Relaxed structures: BaIr2P2

Films of BaIr2P2 with (101) faces were cut to different thicknesses. Each has the bulk's composition, and bare surfaces. The in-plane lattice was held at the bulk's, and all atoms relaxed.

The (101) surface of BaIr2P2 (I4/mmm), 3.8 Å film, relaxed in PBEsol (VASP):
5
Lattice="3.9404 0 0 -1.9702 6.5592 0 0 0 15.6555" pbc="T T F"
P 1.97 1.064 6.617
Ir 0 2.097 6.926
Ba 1.97 5.376 7.828
Ir 1.97 2.095 8.73
P 0 3.129 9.039

The (101) surface of BaIr2P2 (I4/mmm), 7.5 Å film, relaxed in PBEsol (VASP):
10
Lattice="3.9404 0 0 -1.9702 6.5592 0 0 0 19.4138" pbc="T T F"
P 1.97 2.369 6.483
Ir 0 3.067 7.28
Ba 1.97 5.766 7.339
Ir 1.97 2.07 8.909
P 0 3.095 9.578
P 0 6.473 9.835
Ir 0 0.938 10.505
Ba 1.97 3.802 12.075
Ir 0 6.501 12.134
P 0 0.64 12.931

The (101) surface of BaIr2P2 (I4/mmm), 11.3 Å film, relaxed in PBEsol (VASP):
15
Lattice="3.9404 0 0 -1.9702 6.5592 0 0 0 23.1722" pbc="T T F"
P 1.97 2.233 6.353
Ir 0 2.929 7.123
Ba 1.97 5.681 7.437
Ir 1.97 2.022 8.836
P 0 3.161 9.356
P 1.97 0.088 10.145
Ir 0 1.225 10.672
Ba 1.97 4.192 11.586
Ir 1.97 0.6 12.5
P 0 1.737 13.027
P 0 5.223 13.816
Ir 1.97 6.362 14.336
Ba 1.97 2.703 15.735
Ir 0 5.456 16.05
P 1.97 6.151 16.819
